Relaxed structures: Ti3B2

One point defect at a time was put into Ti3B2: B vacancy; Ti vacancy (12-fold site); C interstitial. The perfect cell has 30 atoms. Its lattice was held, and the atoms relaxed.

Ti3B2 (P4/mbm), relaxed in r2SCAN (our DFT code):
{"group": "P4/mbm", "cell": {"a": 6.034, "c": 3.225}, "sites": [["B", "4g", 0.1041, 0.3959, 0], ["Ti", "2a", 0, 0, 0], ["Ti", "4h", 0.1789, 0.6789, 0.5]]}

Ti3B2 (P4/mbm), relaxed in PBEsol (our DFT code):
{"group": "P4/mbm", "cell": {"a": 5.999, "c": 3.186}, "sites": [["B", "4g", 0.1045, 0.3955, 0], ["Ti", "2a", 0, 0, 0], ["Ti", "4h", 0.1792, 0.6792, 0.5]]}

Ti3B2 (P4/mbm), relaxed in GAM (VASP):
{"group": "P4/mbm", "cell": {"a": 5.997, "c": 3.123}, "sites": [["B", "4g", 0.1085, 0.3915, 0], ["Ti", "2a", 0, 0, 0], ["Ti", "4h", 0.1767, 0.6767, 0.5]]}

Ti3B2 (P4/mbm), relaxed in r2SCAN+rVV10 (our DFT code):
{"group": "P4/mbm", "cell": {"a": 6.025, "c": 3.218}, "sites": [["B", "4g", 0.1043, 0.3957, 0], ["Ti", "2a", 0, 0, 0], ["Ti", "4h", 0.1789, 0.6789, 0.5]]}

A neutral B vacancy in Ti3B2 (P4/mbm), 30-atom cell, relaxed in r2SCAN (our DFT code):
{"group": "Amm2", "cell": {"a": 9.676, "b": 8.534, "c": 8.534}, "sites": [["B", "2a", 0, 0, 0.1281], ["B", "4c", 0.3308, 0, 0.8942], ["B", "4c", 0.3339, 0, 0.1036], ["B", "4d", 0, 0.1051, 0.5047], ["B", "8f", 0.3347, 0.1052, 0.4977], ["Ti", "2b", 0.5, 0, 0.3199], ["Ti", "2b", 0.5, 0, 0.6784], ["Ti", "4c", 0.1658, 0, 0.3233], ["Ti", "4c", 0.1746, 0, 0.6701], ["Ti", "4d", 0, 0.2483, 0.2418], ["Ti", "4e", 0.5, 0.1784, 0.9981], ["Ti", "8f", 0.1692, 0.1793, 0.0032], ["Ti", "8f", 0.3323, 0.2492, 0.7508]]}

A neutral B vacancy in Ti3B2 (P4/mbm), 30-atom cell, relaxed in PBEsol (our DFT code):
{"group": "Amm2", "cell": {"a": 9.558, "b": 8.483, "c": 8.483}, "sites": [["B", "2a", 0, 0, 0.127], ["B", "4c", 0.3313, 0, 0.8942], ["B", "4c", 0.3339, 0, 0.104], ["B", "4d", 0, 0.1053, 0.5033], ["B", "8f", 0.3346, 0.1054, 0.4981], ["Ti", "2b", 0.5, 0, 0.3196], ["Ti", "2b", 0.5, 0, 0.679], ["Ti", "4c", 0.1665, 0, 0.3229], ["Ti", "4c", 0.1738, 0, 0.6711], ["Ti", "4d", 0, 0.2488, 0.2428], ["Ti", "4e", 0.5, 0.179, 0.998], ["Ti", "8f", 0.1685, 0.1796, 0.0029], ["Ti", "8f", 0.332, 0.2489, 0.7506]]}

A neutral B vacancy in Ti3B2 (P4/mbm), 30-atom cell, relaxed in GAM (VASP):
{"group": "Amm2", "cell": {"a": 9.369, "b": 8.481, "c": 8.481}, "sites": [["B", "2a", 0, 0, 0.1277], ["B", "4c", 0.334, 0, 0.8906], ["B", "4c", 0.3346, 0, 0.1087], ["B", "4d", 0, 0.1088, 0.4994], ["B", "8f", 0.3348, 0.1094, 0.4984], ["Ti", "2b", 0.5, 0, 0.3222], ["Ti", "2b", 0.5, 0, 0.6761], ["Ti", "4c", 0.1676, 0, 0.3248], ["Ti", "4c", 0.1723, 0, 0.6697], ["Ti", "4d", 0, 0.2494, 0.7447], ["Ti", "4e", 0.5, 0.177, 0.999], ["Ti", "8f", 0.1681, 0.1762, 0.0023], ["Ti", "8f", 0.3324, 0.2487, 0.7505]]}

A neutral B vacancy in Ti3B2 (P4/mbm), 30-atom cell, relaxed in r2SCAN+rVV10 (our DFT code):
{"group": "Amm2", "cell": {"a": 9.653, "b": 8.52, "c": 8.52}, "sites": [["B", "2a", 0, 0, 0.1279], ["B", "4c", 0.3309, 0, 0.8941], ["B", "4c", 0.3339, 0, 0.1038], ["B", "4d", 0, 0.1053, 0.5045], ["B", "8f", 0.3346, 0.1054, 0.4977], ["Ti", "2b", 0.5, 0, 0.3199], ["Ti", "2b", 0.5, 0, 0.6784], ["Ti", "4c", 0.1658, 0, 0.3232], ["Ti", "4c", 0.1745, 0, 0.6704], ["Ti", "4d", 0, 0.2487, 0.242], ["Ti", "4e", 0.5, 0.1786, 0.9981], ["Ti", "8f", 0.1691, 0.1792, 0.003], ["Ti", "8f", 0.3323, 0.2492, 0.7508]]}

A neutral Ti vacancy (12-fold site) in Ti3B2 (P4/mbm), 30-atom cell, relaxed in r2SCAN (our DFT code):
{"group": "P4/m", "cell": {"a": 6.034, "c": 9.676}, "sites": [["B", "4j", 0.1153, 0.4186, 0], ["B", "8l", 0.1044, 0.3961, 0.3302], ["Ti", "1c", 0.5, 0.5, 0], ["Ti", "2g", 0, 0, 0.3459], ["Ti", "2h", 0.5, 0.5, 0.3297], ["Ti", "4k", 0.1817, 0.6734, 0.5], ["Ti", "8l", 0.1725, 0.6918, 0.1629]]}

A neutral Ti vacancy (12-fold site) in Ti3B2 (P4/mbm), 30-atom cell, relaxed in PBEsol (our DFT code):
{"group": "P4/m", "cell": {"a": 5.999, "c": 9.558}, "sites": [["B", "4j", 0.1156, 0.4176, 0], ["B", "8l", 0.1051, 0.396, 0.3303], ["Ti", "1c", 0.5, 0.5, 0], ["Ti", "2g", 0, 0, 0.3455], ["Ti", "2h", 0.5, 0.5, 0.3296], ["Ti", "4k", 0.1818, 0.6738, 0.5], ["Ti", "8l", 0.1721, 0.6923, 0.1631]]}

A neutral Ti vacancy (12-fold site) in Ti3B2 (P4/mbm), 30-atom cell, relaxed in GAM (VASP):
{"group": "P4/m", "cell": {"a": 5.997, "c": 9.369}, "sites": [["B", "4j", 0.1165, 0.4097, 0], ["B", "8l", 0.1093, 0.3929, 0.3307], ["Ti", "1c", 0.5, 0.5, 0], ["Ti", "2g", 0, 0, 0.345], ["Ti", "2h", 0.5, 0.5, 0.328], ["Ti", "4k", 0.1793, 0.6719, 0.5], ["Ti", "8l", 0.1696, 0.6894, 0.163]]}

A neutral Ti vacancy (12-fold site) in Ti3B2 (P4/mbm), 30-atom cell, relaxed in r2SCAN+rVV10 (our DFT code):
{"group": "P4/m", "cell": {"a": 6.025, "c": 9.653}, "sites": [["B", "4j", 0.1153, 0.4182, 0], ["B", "8l", 0.1046, 0.3959, 0.3303], ["Ti", "1c", 0.5, 0.5, 0], ["Ti", "2g", 0, 0, 0.346], ["Ti", "2h", 0.5, 0.5, 0.3297], ["Ti", "4k", 0.1818, 0.6734, 0.5], ["Ti", "8l", 0.1724, 0.6921, 0.1629]]}

A neutral C interstitial in Ti3B2 (P4/mbm), 30-atom cell, relaxed in r2SCAN (our DFT code):
{"group": "P4/m", "cell": {"a": 6.034, "c": 9.676}, "sites": [["B", "4k", 0.1045, 0.3976, 0.5], ["B", "8l", 0.0984, 0.3926, 0.1724], ["C", "1c", 0.5, 0.5, 0], ["Ti", "1b", 0, 0, 0.5], ["Ti", "1d", 0.5, 0.5, 0.5], ["Ti", "2g", 0, 0, 0.1627], ["Ti", "2h", 0.5, 0.5, 0.197], ["Ti", "4j", 0.1869, 0.6691, 0], ["Ti", "8l", 0.1754, 0.6833, 0.3366]]}

A neutral C interstitial in Ti3B2 (P4/mbm), 30-atom cell, relaxed in PBEsol (our DFT code):
{"group": "P4/m", "cell": {"a": 5.999, "c": 9.558}, "sites": [["B", "4k", 0.1052, 0.3976, 0.5], ["B", "8l", 0.0993, 0.3923, 0.1715], ["C", "1c", 0.5, 0.5, 0], ["Ti", "1b", 0, 0, 0.5], ["Ti", "1d", 0.5, 0.5, 0.5], ["Ti", "2g", 0, 0, 0.1625], ["Ti", "2h", 0.5, 0.5, 0.1992], ["Ti", "4j", 0.1879, 0.6692, 0], ["Ti", "8l", 0.175, 0.6837, 0.3362]]}

A neutral C interstitial in Ti3B2 (P4/mbm), 30-atom cell, relaxed in GAM (VASP):
{"group": "P4/m", "cell": {"a": 5.997, "c": 9.369}, "sites": [["B", "4k", 0.1098, 0.3932, 0.5], ["B", "8l", 0.1069, 0.3901, 0.1707], ["C", "1c", 0.5, 0.5, 0], ["Ti", "1b", 0, 0, 0.5], ["Ti", "1d", 0.5, 0.5, 0.5], ["Ti", "2g", 0, 0, 0.1633], ["Ti", "2h", 0.5, 0.5, 0.1995], ["Ti", "4j", 0.1838, 0.6683, 0], ["Ti", "8l", 0.1717, 0.6812, 0.3359]]}

A neutral C interstitial in Ti3B2 (P4/mbm), 30-atom cell, relaxed in r2SCAN+rVV10 (our DFT code):
{"group": "P4/m", "cell": {"a": 6.025, "c": 9.653}, "sites": [["B", "4k", 0.1047, 0.3974, 0.5], ["B", "8l", 0.0987, 0.3924, 0.1723], ["C", "1c", 0.5, 0.5, 0], ["Ti", "1b", 0, 0, 0.5], ["Ti", "1d", 0.5, 0.5, 0.5], ["Ti", "2g", 0, 0, 0.1625], ["Ti", "2h", 0.5, 0.5, 0.1974], ["Ti", "4j", 0.1869, 0.6693, 0], ["Ti", "8l", 0.1754, 0.6834, 0.3366]]}
